Relaxed structures: CaNiAgGe

Films of CaNiAgGe were cut with (100) or (101) faces. Each has the bulk's composition, and bare surfaces. Indices refer to the conventional cell of the ordered crystal (P4/nmm). The in-plane lattice was held at the bulk's, and all atoms relaxed.

CaNiAgGe (P4/nmm), relaxed in PBEsol:
{"group": "P4/nmm", "origin": 2, "cell": {"a": 3.938, "c": 9.853}, "sites": [["Ag", "2b", 0.25, 0.75, 0.5], ["Ca", "2c", 0.25, 0.25, 0.7519], ["Ge", "2c", 0.25, 0.25, 0.1274], ["Ni", "2a", 0.25, 0.75, 0]]}

The (100) surface of CaNiAgGe (P4/nmm), 9.8 Å film, relaxed in r2SCAN:
20
Lattice="3.9667 0 0 0 10.0258 0 0 0 20.8758" pbc="T T F"
Ge 0 0.92 6.223
Ca 0 7.869 6.267
Ni 1.983 9.991 6.652
Ag 1.983 6.18 7.991
Ca 1.983 2.276 8.188
Ge 1.983 8.696 8.505
Ni 0 9.972 8.487
Ag 0 4.502 8.581
Ge 0 1.305 10.438
Ag 1.983 4.631 10.438
Ca 0 7.347 10.438
Ni 1.983 10.017 10.438
Ag 0 4.502 12.295
Ge 1.983 8.696 12.37
Ni 0 9.972 12.389
Ca 1.983 2.276 12.688
Ag 1.983 6.18 12.885
Ni 1.983 9.991 14.223
Ca 0 7.869 14.609
Ge 0 0.92 14.653

The (100) surface of CaNiAgGe (P4/nmm), 9.8 Å film, relaxed in PBEsol:
20
Lattice="3.9379 0 0 0 9.8532 0 0 0 20.8758" pbc="T T F"
Ge 0 0.864 6.186
Ca 0 7.67 6.397
Ni 1.969 9.764 6.666
Ca 1.969 2.255 8.07
Ag 1.969 6.08 8.131
Ni 0 0.02 8.528
Ag 0 4.382 8.609
Ge 1.969 8.59 8.594
Ni 1.969 0.15 10.438
Ge 0 1.505 10.438
Ag 1.969 4.336 10.438
Ca 0 7.172 10.438
Ni 0 0.02 12.347
Ag 0 4.382 12.267
Ge 1.969 8.59 12.282
Ag 1.969 6.08 12.744
Ca 1.969 2.255 12.805
Ni 1.969 9.764 14.21
Ca 0 7.67 14.479
Ge 0 0.864 14.689

The (101) surface of CaNiAgGe (P4/nmm), 11.0 Å film, relaxed in r2SCAN:
24
Lattice="10.7819 0 0 0 3.9667 0 0 0 23.0735" pbc="T T F"
Ge 9.427 0 6.636
Ca 1.62 0 7.245
Ni 10.225 1.983 7.391
Ca 7.441 1.983 7.832
Ag 5.24 0 8.833
Ag 3.338 1.983 8.781
Ni 9.94 0 8.976
Ge 0.542 1.983 9.417
Ni 9.121 1.983 10.282
Ge 7.87 0 10.377
Ag 2.909 0 10.606
Ca 5.606 1.983 11.199
Ca 10.761 0 11.874
Ag 2.675 1.983 12.468
Ge 8.496 1.983 12.696
Ni 7.246 0 12.791
Ge 5.043 0 13.657
Ni 6.427 1.983 14.098
Ag 0.345 1.983 14.241
Ag 2.246 0 14.293
Ca 8.925 0 15.242
Ni 6.142 0 15.682
Ca 3.964 1.983 15.828
Ge 6.939 1.983 16.438

The (101) surface of CaNiAgGe (P4/nmm), 11.0 Å film, relaxed in PBEsol:
24
Lattice="10.6109 0 0 0 3.9379 0 0 0 23.0735" pbc="T T F"
Ge 9.419 0 6.809
Ca 1.754 0 7.335
Ni 10.252 1.969 7.603
Ca 7.44 1.969 7.862
Ag 5.269 0 8.768
Ag 3.433 1.969 8.807
Ni 10.005 0 9.132
Ge 0.776 1.969 9.64
Ni 9.085 1.969 10.294
Ge 7.806 0 10.401
Ag 2.693 0 10.56
Ca 5.544 1.969 11.075
Ca 10.563 0 11.999
Ag 2.803 1.969 12.514
Ge 8.301 1.969 12.673
Ni 7.021 0 12.78
Ge 4.72 0 13.434
Ni 6.102 1.969 13.942
Ag 2.063 0 14.266
Ag 0.227 1.969 14.305
Ca 8.667 0 15.212
Ni 5.855 0 15.471
Ca 3.742 1.969 15.738
Ge 6.688 1.969 16.265
